Trigonal IrCo3Ru from first principles

IrCo3Ru was built from IrCo3Pt (R3m; itself made from Co by substitution) by replacing Pt by Ru.

VASP relaxed the cell in PBEsol, with PBE PAW potentials (Co, Ru_pv, Ir), a 450 eV cutoff, Gaussian smearing of 0.1 eV. That geometry also served for mBEEF (VASP). A copy was also relaxed with the machine-learned potential SevenNet-l3i5.

Computing times, on virtual CPUs of a shared Intel Xeon server
Method | k-points | One run
PBEsol (VASP) | 15×15×15 | not given
mBEEF (VASP) | 15×15×15 | not given
r2SCAN (VASP) | 15×15×15 | not given
SevenNet-l3i5 | n/a | under 1 s on 1 CPU
PBEsol+DMFT (w2dynamics) | 16×16×16 | 12 min on 16 CPUs
One run is the wall time to compute the 5-atom cell from scratch, at fixed geometry with those k-points, plus any analysis of its bands, orbitals and charges, which differs between methods. DMFT's k-points and times are for primitive cells, which can have fewer atoms, and one run covers its bands and all the iterations of its loop.

mBEEF is a meta-GGA that was fitted to molecules, solids and adsorption together. The density of states is a broadened average over interpolated bands, and can be 20% or more from the value at the Fermi level itself. Bulk IrCo3Ru was computed with parallel spins. At its relaxed geometry under PBEsol, one antiparallel start ends about 85 meV per magnetic atom higher, and no other order was tried.

data_IrCo3Ru
_symmetry_space_group_name_H-M 'R3m'
_symmetry_Int_Tables_number 160
_cell_length_a 2.589
_cell_length_b 2.589
_cell_length_c 30.69
_cell_angle_alpha 90
_cell_angle_beta 90
_cell_angle_gamma 120
loop_
_atom_site_label
_atom_site_fract_x
_atom_site_fract_y
_atom_site_fract_z
Co1 0 0 0.4018
Co2 0 0 0.7973
Co3 0 0 0.601
Ir1 0 0 0.1995
Ru1 0 0 0.0003

Formation energy (eV/atom): PBEsol gives 0.135, SevenNet-l3i5 gives 0.108
Spin moment per atom (μB): PBEsol gives 0.75, mBEEF gives 1.31
Volume per atom (Å³): PBEsol gives 11.88, SevenNet-l3i5 gives 12.41
Bulk modulus (GPa): SevenNet-l3i5 gives 238
Density of states at E_F (states/eV per atom): PBEsol gives 1.38, mBEEF gives 0.96

It has no band gap in PBEsol, and the states at the Fermi level are mainly Co d. In Quantum ESPRESSO, PBEsol gives a spin moment per atom of 0.86 μB. Dynamical mean-field theory (PBEsol+DMFT in w2dynamics; U = 7.3 eV and J = 0.88 eV on Co d; U = 4.7 eV and J = 0.62 eV on Ru d) describes the paramagnet at 600 K. Such results depend on U and J. The paramagnet is a Fermi liquid. It has a mass enhancement of 1.8 and no large unscreened d moment.

At 0 K, SevenNet-l3i5 finds no imaginary vibration in a supercell of 80 atoms. In PBEsol it is unstable against its elements.